Relaxed structures: AlTiTaO6

One point defect at a time was put into AlTiTaO6: Al vacancy; Ta-on-Al antisite. The perfect cell has 36 atoms. Its lattice was held, and the atoms relaxed.

A neutral Al vacancy in AlTiTaO6 (P42nm), 36-atom cell, spin-polarized, relaxed in r2SCAN (VASP):
35
Lattice="-4.5775 4.5775 0 -4.5775 -4.5775 0 4.5775 0 8.8802" pbc="T T T"
Al -4.578 0 0.002
Ta -2.289 -2.289 1.363
O -5.451 -0.874 1.439
O -3.704 0.874 1.439
Ta -2.289 2.289 1.417
O -3.623 -3.623 1.67
O -0.954 -0.954 1.67
Ti 0 0 2.884
O -3.182 -1.396 3.031
Ti -4.578 0 3.018
O -5.973 1.396 3.031
O -1.39 1.39 3.011
O -3.187 3.187 3.011
O -5.505 -0.928 4.379
O -3.65 0.928 4.379
Al -2.289 2.289 4.389
Al -2.289 -2.289 4.485
O -0.949 -0.949 4.471
O 0.949 0.949 4.471
O 1.401 -1.401 5.813
O -1.401 1.401 5.813
O -1.397 -3.181 5.86
O -3.181 -1.397 5.86
Ta 0 0 5.885
Ta -4.578 0 6.075
O -3.6 0.978 7.305
Ti -2.289 2.289 7.295
O -0.978 3.6 7.305
O -0.886 -0.886 7.445
O 0.886 0.886 7.445
Ti -2.289 -2.289 7.46
O -1.401 -3.177 8.846
O -3.177 -1.401 8.846
O 1.353 -1.353 8.853
O -1.353 1.353 8.853

A neutral Al vacancy in AlTiTaO6 (P42nm), 36-atom cell, spin-polarized, relaxed in PBEsol (VASP) (doubtful):
35
Lattice="-4.5782 4.5782 0 -4.5782 -4.5782 0 4.5782 0 8.8576" pbc="T T T"
Al -4.578 0 0.004
Ta -2.289 -2.289 1.431
O -5.456 -0.878 1.436
O -3.7 0.878 1.436
Ta -2.289 2.289 1.411
O -3.639 -3.639 1.633
O -0.94 -0.94 1.633
Ti 0 0 2.848
O -3.194 -1.384 3.014
Ti -4.578 0 3.005
O -5.963 1.384 3.014
O -1.389 1.389 3.006
O -3.189 3.189 3.006
Al -2.289 -2.289 4.448
O -5.507 -0.929 4.372
O -3.649 0.929 4.372
Al -2.289 2.289 4.398
O -0.947 -0.947 4.459
O 0.947 0.947 4.459
O -1.397 -3.181 5.838
O -3.181 -1.397 5.838
O 1.402 -1.402 5.822
O -1.402 1.402 5.822
Ta 0 0 5.861
Ta -4.578 0 6.034
O -3.599 0.979 7.273
Ti -2.289 2.289 7.338
O -0.979 3.599 7.273
Ti -2.289 -2.289 7.446
O -0.89 -0.89 7.425
O 0.89 0.89 7.425
O -1.402 -3.177 8.816
O -3.177 -1.402 8.816
O 1.361 -1.361 8.84
O -1.361 1.361 8.84

A neutral Ta-on-Al antisite in AlTiTaO6 (P42nm), 36-atom cell, spin-polarized, relaxed in r2SCAN (VASP):
36
Lattice="-4.5775 4.5775 0 -4.5775 -4.5775 0 4.5775 0 8.8802" pbc="T T T"
O -5.481 -0.903 1.354
O -3.674 0.903 1.354
O -3.678 -3.678 1.466
Ta -2.289 -2.289 1.502
O -0.899 -0.899 1.466
Ta -2.289 2.289 1.573
Ti -4.578 0 2.906
O -3.182 -1.395 3.004
O -5.973 1.395 3.004
O -1.39 1.39 3.019
O -3.188 3.188 3.019
Ti 0 0 3.099
Al -2.289 -2.289 4.436
O -5.559 -0.981 4.421
O -3.596 0.981 4.421
O -0.977 -0.977 4.514
O 0.977 0.977 4.514
Al -2.289 2.289 4.482
Ta -4.578 0 5.717
O -1.397 -3.18 5.891
O -3.18 -1.397 5.891
O 1.409 -1.409 5.898
Ta 0 0 5.905
O -1.409 1.409 5.898
Ti -2.289 -2.289 7.319
O -3.671 0.906 7.371
Ti -2.289 2.289 7.375
O -0.906 3.671 7.371
O -0.904 -0.904 7.46
O 0.904 0.904 7.46
O -1.383 -3.194 8.86
O -3.194 -1.383 8.86
O 1.379 -1.379 8.864
Ta -4.578 0 8.856
Al 0 0 8.863
O -1.379 1.379 8.864
